Sr3FeSi5O14 (P1)

The starting structure is that of Ba3FeGe5O14 (P321), with Ba replaced by Sr, and Ge replaced by Si.

Method
VASP relaxed the atoms and the lattice in PBE+U, with PBE PAW potentials (O, Si, Fe_pv, Sr_sv), a 520 eV cutoff, Gaussian smearing of 0.05 eV, U = 5.3 eV on Fe d and 3×3×5 k-points along the computed cell's own vectors. r2SCAN was run once at that geometry, with no U, from the same starting spins. The spins are collinear and spin–orbit coupling is left out, so no moment has an orbital part. An atom's moment is the part within a sphere round it, so the atoms' moments needn't add up to the cell's. In a test, such moments on V to Ni lay typically 0.2 to 0.4 μB from measured ordered moments.

Computing times, on virtual CPUs of a shared server
Method | k-points | Work | Runs | Total CPU time
PBE+U (VASP) | 3×3×5 | 1 cell of 23 atoms, relaxed | 12 | 4.8 h
r2SCAN (VASP) | 3×3×5 | 1 cell of 23 atoms, fixed geometry | 1 | 45 min
A total includes any relaxation, mostly from another method's geometry, and further runs for band edges, spin states, other properties or references, whose cells and meshes can differ.

The relaxed crystal lies within 0.1 Å of the higher symmetry P321. In a test of crystals so near a higher symmetry, about one in twenty had stopped over 1 meV per atom short of its minimum. The PBE+U formation energy is against the pure elements, each relaxed by the same method but with no U on Fe. It includes the fitted corrections of Wang et al. (2021) that the Materials Project uses: −0.687 eV for each O and −2.256 eV for each Fe. In a test on known compounds, such values lay typically 0.05 eV per atom from measured enthalpies, and over 0.18 in one case of ten. It doesn't show whether the crystal is stable against other compounds.

Results
Net spin moment of the 23-atom cell: PBE+U gives 4.00 μB, r2SCAN gives 4.00 μB
Formation energy: PBE+U gives −3.196 eV/atom
Volume: PBE+U gives 12.93 Å³ per atom

In PBE+U the state given has parallel spins, and a gap at the computed k-points. Its spins started with sizes of 5 μB on Fe. The crystal was relaxed from a start with parallel spins. No other order was tried, so the true one is left open. While the symmetry was kept, the lowest of these states had partly filled d levels and no gap. So it was relaxed again with no symmetry, which lets the d orbitals fill otherwise. That lowered it by 49 meV per atom, and gave the structure and values here. The orders weren't compared again. Any distortions of under 0.02 Å were then averaged out. The crystal started in the space group P321 and ended in P1. That change may belong to this one state at 0 K, and need not be seen in a sample.

Structure
The crystal is triclinic, P1 (No. 1), with a = 5.080 Å, b = 8.212 Å, c = 8.224 Å, α = 60.1°, β = 89.8°, γ = 90.0°. These and the sites are of the conventional cell, and the computed one has 23 atoms.

Element | Site | Position | Spin moment in PBE+U (μB) | Spin moment in r2SCAN (μB)
O | 1a | 0.6459, 0.8438, 0.4770 | 0.00 | 0.00
O | 1a | 0.6456, 0.4756, 0.6803 | 0.00 | 0.00
O | 1a | 0.6458, 0.6799, 0.8439 | 0.00 | 0.00
O | 1a | 0.2593, 0.2366, 0.8729 | 0.02 | 0.03
O | 1a | 0.2597, 0.8739, 0.8880 | 0.02 | 0.04
O | 1a | 0.2607, 0.8853, 0.2412 | 0.02 | 0.03
O | 1a | 0.1933, 0.6654, 0.6682 | 0.00 | 0.00
O | 1a | 0.7353, 0.1257, 0.7584 | 0.02 | 0.03
O | 1a | 0.7359, 0.7618, 0.1127 | 0.02 | 0.04
O | 1a | 0.7370, 0.1102, 0.1258 | 0.02 | 0.04
O | 1a | 0.8057, 0.3337, 0.3313 | 0.00 | 0.00
O | 1a | 0.3534, 0.3238, 0.5214 | 0.00 | 0.00
O | 1a | 0.3532, 0.5229, 0.1540 | 0.00 | 0.00
O | 1a | 0.3538, 0.1547, 0.3218 | 0.00 | 0.00
Si | 1a | 0.4915, 0.3337, 0.3323 | 0.00 | 0.00
Si | 1a | 0.5074, 0.6663, 0.6672 | 0.00 | 0.00
Si | 1a | 0.4986, 0.2662, 0.7324 | 0.00 | 0.01
Si | 1a | 0.4986, 0.7342, 0.9997 | 0.00 | 0.00
Si | 1a | 0.4988, 0.9985, 0.2673 | 0.00 | 0.00
Fe | 1a | 0.9982, 0.9991, 0.9999 | 3.75 | 3.66
Sr | 1a | 0.9984, 0.9988, 0.5955 | 0.00 | 0.00
Sr | 1a | 0.9987, 0.5950, 0.4041 | 0.00 | 0.00
Sr | 1a | 0.9986, 0.4045, 0.9995 | 0.00 | 0.00